Relaxed structures: CaV3Sb4

In CaV3Sb4, one Sb atom in 16 (6-fold site) was replaced by Ge or Sn. All runs used one cell of 32 atoms, in which the atoms and the lattice relaxed.

CaV3Sb4 (Fmmm), relaxed in r2SCAN:
{"group": "Fmmm", "cell": {"a": 5.602, "b": 9.755, "c": 24.118}, "sites": [["Ca", "8i", 0, 0, 0.1944], ["Sb", "8h", 0, 0.1699, 0.5], ["Sb", "8i", 0, 0, 0.0636], ["Sb", "16m", 0, 0.1591, 0.3185], ["V", "8i", 0, 0, 0.411], ["V", "16j", 0.25, 0.25, 0.092]]}

CaV3Sb4 (Fmmm), relaxed in PBEsol:
{"group": "Fmmm", "cell": {"a": 5.539, "b": 9.651, "c": 23.748}, "sites": [["Ca", "8i", 0, 0, 0.1939], ["Sb", "8h", 0, 0.1695, 0.5], ["Sb", "8i", 0, 0, 0.0638], ["Sb", "16m", 0, 0.1604, 0.3161], ["V", "8i", 0, 0, 0.4097], ["V", "16j", 0.25, 0.25, 0.093]]}

CaV3Sb4 (Fmmm), relaxed in HSE06:
{"group": "Fmmm", "cell": {"a": 5.554, "b": 9.662, "c": 23.999}, "sites": [["Ca", "8i", 0, 0, 0.1942], ["Sb", "8h", 0, 0.1693, 0.5], ["Sb", "8i", 0, 0, 0.0627], ["Sb", "16m", 0, 0.1594, 0.3183], ["V", "8i", 0, 0, 0.4108], ["V", "16j", 0.25, 0.25, 0.0918]]}

Ge substituting for Sb (6-fold site) in CaV3Sb4 (Fmmm), 1 in 16, relaxed in r2SCAN:
{"group": "Amm2", "cell": {"a": 23.985, "b": 5.591, "c": 9.748}, "sites": [["Ca", "4c", 0.1935, 0, 0.0006], ["Ca", "4c", 0.3046, 0, 0.4983], ["Ge", "2a", 0, 0, 0.673], ["Sb", "2a", 0, 0, 0.3269], ["Sb", "2b", 0.5, 0, 0.1693], ["Sb", "2b", 0.5, 0, 0.8298], ["Sb", "4c", 0.0623, 0, 0.0012], ["Sb", "4c", 0.1771, 0, 0.343], ["Sb", "4c", 0.1817, 0, 0.6575], ["Sb", "4c", 0.3173, 0, 0.1587], ["Sb", "4c", 0.3175, 0, 0.8402], ["Sb", "4c", 0.436, 0, 0.4995], ["V", "4c", 0.0853, 0, 0.5116], ["V", "4c", 0.4104, 0, 0.9996], ["V", "8f", 0.0898, 0.2306, 0.7457], ["V", "8f", 0.4075, 0.25, 0.2495]]}

Ge substituting for Sb (6-fold site) in CaV3Sb4 (Fmmm), 1 in 16, relaxed in PBEsol:
{"group": "Amm2", "cell": {"a": 23.635, "b": 5.524, "c": 9.633}, "sites": [["Ca", "4c", 0.1927, 0, 0.0005], ["Ca", "4c", 0.3051, 0, 0.4988], ["Ge", "2a", 0, 0, 0.6708], ["Sb", "2a", 0, 0, 0.3283], ["Sb", "2b", 0.5, 0, 0.1692], ["Sb", "2b", 0.5, 0, 0.8306], ["Sb", "4c", 0.0625, 0, 0.0004], ["Sb", "4c", 0.1799, 0, 0.3404], ["Sb", "4c", 0.1839, 0, 0.6597], ["Sb", "4c", 0.3149, 0, 0.1604], ["Sb", "4c", 0.3151, 0, 0.8392], ["Sb", "4c", 0.4359, 0, 0.4999], ["V", "4c", 0.0872, 0, 0.5088], ["V", "4c", 0.4091, 0, 0], ["V", "8f", 0.0906, 0.236, 0.7464], ["V", "8f", 0.4065, 0.2499, 0.2498]]}

Ge substituting for Sb (6-fold site) in CaV3Sb4 (Fmmm), 1 in 16, relaxed in HSE06:
{"group": "Amm2", "cell": {"a": 23.858, "b": 5.556, "c": 9.679}, "sites": [["Ca", "4c", 0.1937, 0, 0.0009], ["Ca", "4c", 0.305, 0, 0.4973], ["Ge", "2a", 0, 0, 0.6745], ["Sb", "2a", 0, 0, 0.3277], ["Sb", "2b", 0.5, 0, 0.168], ["Sb", "2b", 0.5, 0, 0.8295], ["Sb", "4c", 0.0618, 0, 0.0024], ["Sb", "4c", 0.1776, 0, 0.3451], ["Sb", "4c", 0.1828, 0, 0.6577], ["Sb", "4c", 0.3172, 0, 0.1581], ["Sb", "4c", 0.3175, 0, 0.8392], ["Sb", "4c", 0.437, 0, 0.4987], ["V", "4c", 0.0854, 0, 0.5165], ["V", "4c", 0.4103, 0, 0.9988], ["V", "8f", 0.0904, 0.2232, 0.7441], ["V", "8f", 0.4077, 0.2499, 0.2486]]}

Sn substituting for Sb (6-fold site) in CaV3Sb4 (Fmmm), 1 in 16, relaxed in r2SCAN:
{"group": "Amm2", "cell": {"a": 24.196, "b": 5.59, "c": 9.741}, "sites": [["Ca", "4c", 0.1951, 0, 0.9999], ["Ca", "4c", 0.3062, 0, 0.5004], ["Sb", "2a", 0, 0, 0.33], ["Sb", "2b", 0.5, 0, 0.17], ["Sb", "2b", 0.5, 0, 0.8305], ["Sb", "4c", 0.0642, 0, 0.9994], ["Sb", "4c", 0.1819, 0, 0.6595], ["Sb", "4c", 0.1824, 0, 0.3401], ["Sb", "4c", 0.319, 0, 0.8411], ["Sb", "4c", 0.319, 0, 0.1594], ["Sb", "4c", 0.4365, 0, 0.5003], ["Sn", "2a", 0, 0, 0.6699], ["V", "4c", 0.0904, 0, 0.498], ["V", "4c", 0.4112, 0, 0.0002], ["V", "8f", 0.0932, 0.2469, 0.2505], ["V", "8f", 0.4083, 0.25, 0.2503]]}

Sn substituting for Sb (6-fold site) in CaV3Sb4 (Fmmm), 1 in 16, relaxed in PBEsol:
{"group": "Amm2", "cell": {"a": 23.817, "b": 5.529, "c": 9.638}, "sites": [["Ca", "4c", 0.1944, 0, 0], ["Ca", "4c", 0.3066, 0, 0.5001], ["Sb", "2a", 0, 0, 0.3308], ["Sb", "2b", 0.5, 0, 0.1694], ["Sb", "2b", 0.5, 0, 0.8307], ["Sb", "4c", 0.0643, 0, 0.9997], ["Sb", "4c", 0.1844, 0, 0.6608], ["Sb", "4c", 0.1848, 0, 0.3393], ["Sb", "4c", 0.3165, 0, 0.8396], ["Sb", "4c", 0.3166, 0, 0.1605], ["Sb", "4c", 0.4364, 0, 0.5001], ["Sn", "2a", 0, 0, 0.6694], ["V", "4c", 0.0916, 0, 0.4988], ["V", "4c", 0.4099, 0, 0], ["V", "8f", 0.0942, 0.248, 0.2504], ["V", "8f", 0.4072, 0.25, 0.7501]]}
